Relaxed structures: Ni3Bi2Te2

In Ni3Bi2Te2, every Bi atom was replaced by As or In. Each began in the structure of Ni3Bi2Te2, and the atoms and the lattice relaxed within its symmetry.

Ni3Bi2Te2 (C2/m), relaxed in PBEsol (GPAW):
{"group": "C2/m", "cell": {"a": 12.254, "b": 4.025, "c": 6.718, "beta": 121.59}, "sites": [["Bi", "4i", 0.1292, 0.5, 0.3024], ["Ni", "2a", 0, 0, 0], ["Ni", "4i", 0.2456, 0.5, 0.7722], ["Te", "4i", 0.1233, 0, 0.783]]}

Ni3As2Te2 (C2/m), relaxed in PBEsol (GPAW):
{"group": "C2/m", "cell": {"a": 11.642, "b": 3.701, "c": 6.53, "beta": 121.46}, "sites": [["As", "4i", 0.137, 0.5, 0.9802], ["Ni", "2a", 0, 0, 0], ["Ni", "4i", 0.2435, 0.5, 0.7506], ["Te", "4i", 0.1176, 0, 0.4623]]}

Ni3In2Te2 (C2/m), relaxed in PBEsol (GPAW):
{"group": "C2/m", "cell": {"a": 12.155, "b": 3.911, "c": 6.343, "beta": 119.44}, "sites": [["In", "4i", 0.1313, 0.5, 0.3006], ["Ni", "2a", 0, 0, 0], ["Ni", "4i", 0.2473, 0.5, 0.7785], ["Te", "4i", 0.1171, 0, 0.7717]]}

Ni3In2Te2 (C2/m), held on the lattice of Ni3Bi2Te2, relaxed in r2SCAN (VASP):
{"group": "C2/m", "cell": {"a": 12.46, "b": 4.05, "c": 6.777, "beta": 121.22}, "sites": [["In", "4i", 0.138, 0.5, 0.3021], ["Ni", "2a", 0, 0, 0], ["Ni", "4i", 0.2456, 0.5, 0.7805], ["Te", "4i", 0.1187, 0, 0.7859]]}

Ni3In2Te2 (C2/m), held on the lattice of Ni3Bi2Te2, relaxed in PBEsol (GPAW):
{"group": "C2/m", "cell": {"a": 12.253, "b": 4.025, "c": 6.718, "beta": 121.6}, "sites": [["In", "4i", 0.1365, 0.5, 0.3025], ["Ni", "2a", 0, 0, 0], ["Ni", "4i", 0.2454, 0.5, 0.7792], ["Te", "4i", 0.1182, 0, 0.7827]]}
